VRuCoAl (P4mm)

This crystal was derived from VRuCoGa (P4mm) by replacing Ga by Al.

The geometry is from r2SCAN (our DFT code, 500 eV cutoff) under symmetry constraints. Single-point runs followed with the hybrid HSE06 (VASP). Values from PBEsol (our DFT code) follow a separate relaxation.

Computing times, on virtual CPUs of a shared AMD EPYC server
Method | k-points | One run
r2SCAN (our DFT code) | 13×13×7 | 76 s on 1 CPU
PBEsol (our DFT code) | 13×13×7 | 55 s on 1 CPU
mBEEF (VASP) | 13×13×7 | not given
r2SCAN (our DFT code, second run) | 13×13×7 | 53 s on 1 CPU
HSE06 (VASP) | 10×10×6 | not given
PBEsol+DMFT (w2dynamics) | 20×20×10 | not given
One run is the wall time to compute the 4-atom cell from scratch, at fixed geometry with those k-points, plus any analysis of its bands, orbitals and charges, which differs between methods. HSE06 (VASP) takes its exact exchange from every second k-point along each axis. DMFT's k-points and times are for primitive cells, which can have fewer atoms, and one run covers its bands and all the iterations of its loop.

r2SCAN tends to overstate a metal's moments. HSE06 tends to make a metal's bands too wide and its moments too large, so a GGA is often nearer to measurement. Bulk VRuCoAl was computed with parallel spins. At its relaxed geometry under PBEsol, one antiparallel start ends within 15 meV per magnetic atom, so the true order is left open. That test may not hold for r2SCAN, which finds much larger moments.

Formation energy (eV/atom): r2SCAN gives −0.512, PBEsol gives −0.462
Spin moment per atom (μB): r2SCAN gives 0.29, HSE06 gives 0.30, PBEsol gives 0.25
Volume per atom (Å³): r2SCAN gives 12.58, PBEsol gives 12.36
Bulk modulus (GPa): r2SCAN gives 214, PBEsol gives 224

It has no band gap in r2SCAN, and the states at the Fermi level are mainly V d and Co d. It has none in HSE06 either. All-electron LDA in the program FLEUR disagrees on the spin moment per atom, giving 0.00 μB. The hybrid HSE12 in our DFT code has no result, as its electronic state failed the program's own checks. Dynamical mean-field theory (PBEsol+DMFT in w2dynamics; U = 7.3 eV and J = 0.88 eV on Co d; U = 4.7 eV and J = 0.62 eV on Ru d; U = 4.9 eV and J = 0.64 eV on V d) describes the paramagnet at 600 K. Such results depend on U and J. The paramagnet is a Fermi liquid. It has a mass enhancement of 1.6 and no large unscreened d moment.

At 0 K, PBEsol finds no imaginary vibration at the zone centre.

data_VRuCoAl
_symmetry_space_group_name_H-M 'P4mm'
_symmetry_Int_Tables_number 99
_cell_length_a 2.954
_cell_length_b 2.954
_cell_length_c 5.767
_cell_angle_alpha 90
_cell_angle_beta 90
_cell_angle_gamma 90
loop_
_atom_site_label
_atom_site_fract_x
_atom_site_fract_y
_atom_site_fract_z
V1 0 0 0.9981
Co1 0.5 0.5 0.2407
Al1 0 0 0.4815
Ru1 0.5 0.5 0.7528